Relaxed structures: VWB4

In VWB4, every W atom was replaced by Cr or Ta. Each began in the structure of VWB4, and the atoms and the lattice relaxed within its symmetry.

VWB4 (Pmma), relaxed in r2SCAN (our DFT code):
{"group": "Pmma", "cell": {"a": 3.027, "b": 3.13, "c": 10.489}, "sites": [["B", "2f", 0.25, 0.5, 0.2973], ["B", "2f", 0.25, 0.5, 0.4602], ["B", "2f", 0.25, 0.5, 0.7856], ["B", "2f", 0.25, 0.5, 0.9568], ["V", "2e", 0.25, 0, 0.6246], ["W", "2e", 0.25, 0, 0.1293]]}

VWB4 (Pmma), relaxed in PBEsol (our DFT code):
{"group": "Pmma", "cell": {"a": 3.022, "b": 3.111, "c": 10.475}, "sites": [["B", "2f", 0.25, 0.5, 0.2974], ["B", "2f", 0.25, 0.5, 0.4603], ["B", "2f", 0.25, 0.5, 0.7853], ["B", "2f", 0.25, 0.5, 0.9568], ["V", "2e", 0.25, 0, 0.624], ["W", "2e", 0.25, 0, 0.1294]]}

VWB4 (Pmma), relaxed in SG4 (VASP):
{"group": "Pmma", "cell": {"a": 3.024, "b": 3.112, "c": 10.478}, "sites": [["B", "2f", 0.25, 0.5, 0.2974], ["B", "2f", 0.25, 0.5, 0.4603], ["B", "2f", 0.25, 0.5, 0.7853], ["B", "2f", 0.25, 0.5, 0.9568], ["V", "2e", 0.25, 0, 0.6239], ["W", "2e", 0.25, 0, 0.1294]]}

VWB4 (Pmma), relaxed in r2SCAN+rVV10 (our DFT code):
{"group": "Pmma", "cell": {"a": 3.024, "b": 3.123, "c": 10.481}, "sites": [["B", "2f", 0.25, 0.5, 0.2974], ["B", "2f", 0.25, 0.5, 0.4603], ["B", "2f", 0.25, 0.5, 0.7855], ["B", "2f", 0.25, 0.5, 0.9568], ["V", "2e", 0.25, 0, 0.6246], ["W", "2e", 0.25, 0, 0.1293]]}

VWB4 (Pmma), relaxed in HSE06 (our DFT code):
{"group": "Pmma", "cell": {"a": 3.027, "b": 3.094, "c": 10.479}, "sites": [["B", "2f", 0.25, 0.5, 0.2978], ["B", "2f", 0.25, 0.5, 0.4605], ["B", "2f", 0.25, 0.5, 0.785], ["B", "2f", 0.25, 0.5, 0.9566], ["V", "2e", 0.25, 0, 0.6247], ["W", "2e", 0.25, 0, 0.1302]]}

VWB4 (Pmma), relaxed in HSE12s (our DFT code):
{"group": "Pmma", "cell": {"a": 3.022, "b": 3.083, "c": 10.456}, "sites": [["B", "2f", 0.25, 0.5, 0.2979], ["B", "2f", 0.25, 0.5, 0.4605], ["B", "2f", 0.25, 0.5, 0.7848], ["B", "2f", 0.25, 0.5, 0.9565], ["V", "2e", 0.25, 0, 0.6245], ["W", "2e", 0.25, 0, 0.13]]}

VCrB4 (Pmma), spin-polarized, relaxed in PBEsol (our DFT code):
{"group": "Pmma", "cell": {"a": 2.963, "b": 2.983, "c": 10.26}, "sites": [["B", "2f", 0.25, 0.5, 0.2901], ["B", "2f", 0.25, 0.5, 0.4579], ["B", "2f", 0.25, 0.5, 0.7934], ["B", "2f", 0.25, 0.5, 0.959], ["Cr", "2e", 0.25, 0, 0.1261], ["V", "2e", 0.25, 0, 0.6262]]}

VCrB4 (Pmma), spin-polarized, relaxed in r2SCAN+rVV10 (our DFT code):
{"group": "Pmma", "cell": {"a": 2.983, "b": 3.031, "c": 10.31}, "sites": [["B", "2f", 0.25, 0.5, 0.2909], ["B", "2f", 0.25, 0.5, 0.4581], ["B", "2f", 0.25, 0.5, 0.7926], ["B", "2f", 0.25, 0.5, 0.9587], ["Cr", "2e", 0.25, 0, 0.1285], ["V", "2e", 0.25, 0, 0.6232]]}

VCrB4 (Pmma), spin-polarized, relaxed in HSE12s (our DFT code) (doubtful):
{"group": "Pmma", "cell": {"a": 2.975, "b": 3.054, "c": 10.299}, "sites": [["B", "2f", 0.25, 0.5, 0.2922], ["B", "2f", 0.25, 0.5, 0.4584], ["B", "2f", 0.25, 0.5, 0.7906], ["B", "2f", 0.25, 0.5, 0.9579], ["Cr", "2e", 0.25, 0, 0.1267], ["V", "2e", 0.25, 0, 0.6194]]}

TaVB4 (Pmma), relaxed in PBEsol (our DFT code):
{"group": "Pmma", "cell": {"a": 3.045, "b": 3.154, "c": 10.517}, "sites": [["B", "2f", 0.25, 0.5, 0.2986], ["B", "2f", 0.25, 0.5, 0.4606], ["B", "2f", 0.25, 0.5, 0.784], ["B", "2f", 0.25, 0.5, 0.9568], ["Ta", "2e", 0.25, 0, 0.129], ["V", "2e", 0.25, 0, 0.6213]]}

TaVB4 (Pmma), relaxed in SG4 (VASP):
{"group": "Pmma", "cell": {"a": 3.047, "b": 3.156, "c": 10.522}, "sites": [["B", "2f", 0.25, 0.5, 0.2986], ["B", "2f", 0.25, 0.5, 0.4606], ["B", "2f", 0.25, 0.5, 0.7839], ["B", "2f", 0.25, 0.5, 0.9568], ["Ta", "2e", 0.25, 0, 0.1291], ["V", "2e", 0.25, 0, 0.6212]]}

TaVB4 (Pmma), relaxed in r2SCAN+rVV10 (our DFT code):
{"group": "Pmma", "cell": {"a": 3.047, "b": 3.17, "c": 10.527}, "sites": [["B", "2f", 0.25, 0.5, 0.2985], ["B", "2f", 0.25, 0.5, 0.4604], ["B", "2f", 0.25, 0.5, 0.7841], ["B", "2f", 0.25, 0.5, 0.9569], ["Ta", "2e", 0.25, 0, 0.1289], ["V", "2e", 0.25, 0, 0.6214]]}

TaVB4 (Pmma), relaxed in HSE06 (our DFT code):
{"group": "Pmma", "cell": {"a": 3.044, "b": 3.153, "c": 10.524}, "sites": [["B", "2f", 0.25, 0.5, 0.299], ["B", "2f", 0.25, 0.5, 0.4605], ["B", "2f", 0.25, 0.5, 0.7837], ["B", "2f", 0.25, 0.5, 0.9569], ["Ta", "2e", 0.25, 0, 0.1294], ["V", "2e", 0.25, 0, 0.6208]]}

TaVB4 (Pmma), relaxed in HSE12s (our DFT code):
{"group": "Pmma", "cell": {"a": 3.038, "b": 3.144, "c": 10.506}, "sites": [["B", "2f", 0.25, 0.5, 0.2991], ["B", "2f", 0.25, 0.5, 0.4605], ["B", "2f", 0.25, 0.5, 0.7834], ["B", "2f", 0.25, 0.5, 0.9569], ["Ta", "2e", 0.25, 0, 0.1294], ["V", "2e", 0.25, 0, 0.6208]]}

VCrB4 (Pmma), held on the lattice of VWB4, spin-polarized, relaxed in r2SCAN (our DFT code):
{"group": "Pmma", "cell": {"a": 3.027, "b": 3.13, "c": 10.489}, "sites": [["B", "2f", 0.25, 0.5, 0.2915], ["B", "2f", 0.25, 0.5, 0.458], ["B", "2f", 0.25, 0.5, 0.792], ["B", "2f", 0.25, 0.5, 0.9584], ["Cr", "2e", 0.25, 0, 0.1286], ["V", "2e", 0.25, 0, 0.6216]]}

VCrB4 (Pmma), held on the lattice of VWB4, spin-polarized, relaxed in PBEsol (our DFT code):
{"group": "Pmma", "cell": {"a": 3.022, "b": 3.111, "c": 10.475}, "sites": [["B", "2f", 0.25, 0.5, 0.2902], ["B", "2f", 0.25, 0.5, 0.458], ["B", "2f", 0.25, 0.5, 0.7933], ["B", "2f", 0.25, 0.5, 0.9589], ["Cr", "2e", 0.25, 0, 0.128], ["V", "2e", 0.25, 0, 0.6258]]}

VCrB4 (Pmma), held on the lattice of VWB4, spin-polarized, relaxed in r2SCAN+rVV10 (our DFT code):
{"group": "Pmma", "cell": {"a": 3.024, "b": 3.123, "c": 10.482}, "sites": [["B", "2f", 0.25, 0.5, 0.2914], ["B", "2f", 0.25, 0.5, 0.458], ["B", "2f", 0.25, 0.5, 0.7921], ["B", "2f", 0.25, 0.5, 0.9584], ["Cr", "2e", 0.25, 0, 0.1286], ["V", "2e", 0.25, 0, 0.6217]]}

VCrB4 (Pmma), held on the lattice of VWB4, spin-polarized, relaxed in HSE12s (our DFT code):
{"group": "Pmma", "cell": {"a": 3.022, "b": 3.083, "c": 10.458}, "sites": [["B", "2f", 0.25, 0.5, 0.2925], ["B", "2f", 0.25, 0.5, 0.4584], ["B", "2f", 0.25, 0.5, 0.7903], ["B", "2f", 0.25, 0.5, 0.9578], ["Cr", "2e", 0.25, 0, 0.1266], ["V", "2e", 0.25, 0, 0.6189]]}
